Relaxed structures: BaMnAlIn2

In BaMnAlIn2, every Ba atom was replaced by Ca, Sr or Eu. Each began in the structure of BaMnAlIn2, and the atoms and the lattice relaxed within its symmetry.

BaMnAlIn2 (P4/mmm), relaxed in optB86b-vdW+U (VASP):
{"group": "P4/mmm", "cell": {"a": 5.071, "c": 4.798}, "sites": [["Al", "1c", 0.5, 0.5, 0], ["Ba", "1a", 0, 0, 0], ["In", "2e", 0, 0.5, 0.5], ["Mn", "1d", 0.5, 0.5, 0.5]]}

BaMnAlIn2 (P4/mmm), relaxed in rMS-RPBEl (VASP):
{"group": "P4/mmm", "cell": {"a": 5.082, "c": 4.837}, "sites": [["Al", "1c", 0.5, 0.5, 0], ["Ba", "1a", 0, 0, 0], ["In", "2e", 0, 0.5, 0.5], ["Mn", "1d", 0.5, 0.5, 0.5]]}

CaMnAlIn2 (P4/mmm), not the ground state, unstable to distortion according to a learned potential, relaxed in optB86b-vdW+U (VASP) (doubtful):
{"group": "P4/mmm", "cell": {"a": 4.966, "c": 4.649}, "sites": [["Al", "1c", 0.5, 0.5, 0], ["Ca", "1a", 0, 0, 0], ["In", "2e", 0, 0.5, 0.5], ["Mn", "1d", 0.5, 0.5, 0.5]]}

CaMnAlIn2 (P4/mmm), not the ground state, unstable to distortion according to a learned potential, relaxed in r2SCAN (VASP) (doubtful):
{"group": "P4/mmm", "cell": {"a": 4.965, "c": 4.653}, "sites": [["Al", "1c", 0.5, 0.5, 0], ["Ca", "1a", 0, 0, 0], ["In", "2e", 0, 0.5, 0.5], ["Mn", "1d", 0.5, 0.5, 0.5]]}

CaMnAlIn2 (P4/mmm), not the ground state, unstable to distortion according to a learned potential, relaxed in rMS-RPBEl (VASP) (doubtful):
{"group": "P4/mmm", "cell": {"a": 4.985, "c": 4.686}, "sites": [["Al", "1c", 0.5, 0.5, 0], ["Ca", "1a", 0, 0, 0], ["In", "2e", 0, 0.5, 0.5], ["Mn", "1d", 0.5, 0.5, 0.5]]}

SrMnAlIn2 (P4/mmm), not the ground state, relaxed in optB86b-vdW+U (VASP) (doubtful):
{"group": "P4/mmm", "cell": {"a": 5.013, "c": 4.717}, "sites": [["Al", "1c", 0.5, 0.5, 0], ["In", "2e", 0, 0.5, 0.5], ["Mn", "1d", 0.5, 0.5, 0.5], ["Sr", "1a", 0, 0, 0]]}

SrMnAlIn2 (P4/mmm), not the ground state, relaxed in r2SCAN (VASP) (doubtful):
{"group": "P4/mmm", "cell": {"a": 5.017, "c": 4.723}, "sites": [["Al", "1c", 0.5, 0.5, 0], ["In", "2e", 0, 0.5, 0.5], ["Mn", "1d", 0.5, 0.5, 0.5], ["Sr", "1a", 0, 0, 0]]}

SrMnAlIn2 (P4/mmm), not the ground state, relaxed in rMS-RPBEl (VASP) (doubtful):
{"group": "P4/mmm", "cell": {"a": 5.03, "c": 4.756}, "sites": [["Al", "1c", 0.5, 0.5, 0], ["In", "2e", 0, 0.5, 0.5], ["Mn", "1d", 0.5, 0.5, 0.5], ["Sr", "1a", 0, 0, 0]]}

EuMnAlIn2 (P4/mmm), spin-polarized, relaxed in optB86b-vdW+U (VASP):
{"group": "P4/mmm", "cell": {"a": 4.991, "c": 4.692}, "sites": [["Al", "1c", 0.5, 0.5, 0], ["Eu", "1a", 0, 0, 0], ["In", "2e", 0, 0.5, 0.5], ["Mn", "1d", 0.5, 0.5, 0.5]]}

EuMnAlIn2 (P4/mmm), spin-polarized, relaxed in r2SCAN (VASP) (doubtful):
{"group": "P4/mmm", "cell": {"a": 5.036, "c": 4.774}, "sites": [["Al", "1c", 0.5, 0.5, 0], ["Eu", "1a", 0, 0, 0], ["In", "2e", 0, 0.5, 0.5], ["Mn", "1d", 0.5, 0.5, 0.5]]}

EuMnAlIn2 (P4/mmm), spin-polarized, relaxed in rMS-RPBEl (VASP) (doubtful):
{"group": "P4/mmm", "cell": {"a": 5.034, "c": 4.785}, "sites": [["Al", "1c", 0.5, 0.5, 0], ["Eu", "1a", 0, 0, 0], ["In", "2e", 0, 0.5, 0.5], ["Mn", "1d", 0.5, 0.5, 0.5]]}

CaMnAlIn2 (P4/mmm), held on the lattice of BaMnAlIn2, spin-polarized, relaxed in PBEsol (our DFT code):
{"group": "P4/mmm", "cell": {"a": 5.032, "c": 4.772}, "sites": [["Al", "1c", 0.5, 0.5, 0], ["Ca", "1a", 0, 0, 0], ["In", "2e", 0, 0.5, 0.5], ["Mn", "1d", 0.5, 0.5, 0.5]]}

CaMnAlIn2 (P4/mmm), held on the lattice of BaMnAlIn2, spin-polarized, relaxed in r2SCAN (VASP) (doubtful):
{"group": "P4/mmm", "cell": {"a": 5.082, "c": 4.809}, "sites": [["Al", "1c", 0.5, 0.5, 0], ["Ca", "1a", 0, 0, 0], ["In", "2e", 0, 0.5, 0.5], ["Mn", "1d", 0.5, 0.5, 0.5]]}

CaMnAlIn2 (P4/mmm), held on the lattice of BaMnAlIn2, spin-polarized, relaxed in rMS-RPBEl (VASP) (doubtful):
{"group": "P4/mmm", "cell": {"a": 5.083, "c": 4.836}, "sites": [["Al", "1c", 0.5, 0.5, 0], ["Ca", "1a", 0, 0, 0], ["In", "2e", 0, 0.5, 0.5], ["Mn", "1d", 0.5, 0.5, 0.5]]}
